Crystal record: CuV2N2O10 (P21/c)

The starting structure is that of NiV2P2O10 (P21/c), with Ni replaced by Cu, and P replaced by N.

Method
VASP relaxed the atoms and the lattice in PBE+U, with PBE PAW potentials (N, O, V_pv, Cu), a 520 eV cutoff, Gaussian smearing of 0.05 eV, U = 3.25 eV on V d and 3×3×3 k-points along the computed cell's own vectors. r2SCAN was run once at that geometry, with no U, from the same starting spins. The spins are collinear and spin–orbit coupling is left out, so no moment has an orbital part. An atom's moment is the part within a sphere round it, so the atoms' moments needn't add up to the cell's. In a test, such moments on V to Ni lay typically 0.2 to 0.4 μB from measured ordered moments. In a test, a search of spin orders like the one below ended with antiparallel spins for three in four known antiferromagnets, and with parallel ones for seven in eight ferromagnets.

Computing times, on virtual CPUs of a shared server
Method | k-points | Work | Runs | Total CPU time
PBE+U (VASP) | 3×3×3 | 1 cell of 30 atoms, relaxed | 67 | 40 h
r2SCAN (VASP) | 3×3×3 | 1 cell of 30 atoms, fixed geometry | 1 | 90 min
A total includes any relaxation, mostly from another method's geometry, and further runs for band edges, spin states, other properties or references, whose cells and meshes can differ.

The atoms moved far, or the cell changed much in shape, as it relaxed. So its bonds may not be those of the starting structure. The PBE+U formation energy is against the pure elements, each relaxed by the same method but with no U on V. It includes the fitted corrections of Wang et al. (2021) that the Materials Project uses: −0.687 eV for each O and −1.700 eV for each V. In a test on known compounds, such values lay typically 0.05 eV per atom from measured enthalpies, and over 0.18 in one case of ten. It doesn't show whether the crystal is stable against other compounds.

Results
Net spin moment of the 30-atom cell: PBE+U gives 0.00 μB, r2SCAN gives 0.01 μB
Formation energy: PBE+U gives −1.344 eV/atom
Volume: PBE+U gives 14.27 Å³ per atom

In PBE+U the state given has antiparallel spins that cancel, and a gap at the computed k-points. Its spins started with sizes of 3 μB on V. The crystal was first relaxed from a start with parallel spins, and two other patterns of signs were then tried at that geometry. The lower lay 70 meV per atom of V below the first state, so it was relaxed in its turn and is the one given. The first had parallel spins, with a net moment of 4.34 μB for this cell. An order that wasn't tried may lie lower. The relaxation kept the symmetry of the atoms and their starting spins. Any distortions of under 0.02 Å were then averaged out.

Structure
The crystal is monoclinic (P21/c). Its 30-atom cell in JSON:
{"lattice_angstrom": [[10.4215, 0.0, -1.0486], [0.0, 6.0557, 0.0], [-1.4789, 0.0001, 6.9328]], "species": ["N", "N", "N", "N", "O", "O", "O", "O", "O", "O", "O", "O", "O", "O", "O", "O", "O", "O", "O", "O", "O", "O", "O", "O", "V", "V", "V", "V", "Cu", "Cu"], "fractional": [[0.6494, 0.5371, 0.8448], [0.6494, 0.9629, 0.3448], [0.3506, 0.0371, 0.6552], [0.3506, 0.4629, 0.1552], [0.6902, 0.0155, 0.1898], [0.1722, 0.6326, 0.5977], [0.0246, 0.5421, 0.2369], [0.9754, 0.4579, 0.7631], [0.0246, 0.9579, 0.7369], [0.3098, 0.5155, 0.3102], [0.3098, 0.9845, 0.8102], [0.5455, 0.6399, 0.8116], [0.2795, 0.9872, 0.4796], [0.5455, 0.8601, 0.3116], [0.2795, 0.5128, 0.9796], [0.7205, 0.0128, 0.5204], [0.8278, 0.3674, 0.4023], [0.4545, 0.3601, 0.1884], [0.1722, 0.8674, 0.0977], [0.8278, 0.1326, 0.9023], [0.7205, 0.4872, 0.0204], [0.9754, 0.0421, 0.2631], [0.6902, 0.4845, 0.6898], [0.4545, 0.1399, 0.6884], [0.8368, 0.2116, 0.1837], [0.1632, 0.7116, 0.3163], [0.1632, 0.7884, 0.8163], [0.8368, 0.2884, 0.6837], [0.0, 0.0, 0.0], [0.0, 0.5, 0.5]]}

Spin moments in μB, in the same order of atoms:
PBE+U: −0.01 0.01 0.01 −0.01 −0.01 −0.09 0.00 0.00 0.00 0.01 −0.01 0.00 0.01 0.00 −0.01 0.01 −0.09 0.00 0.09 0.09 −0.01 0.00 0.01 0.00 0.99 −0.99 0.99 −0.99 0.47 −0.47
r2SCAN: −0.01 0.01 0.01 −0.01 −0.01 −0.09 0.02 0.02 −0.02 0.01 −0.01 0.00 0.01 0.00 −0.01 0.01 −0.09 0.00 0.09 0.09 −0.01 −0.02 0.01 0.00 0.92 −0.92 0.92 −0.92 0.50 −0.50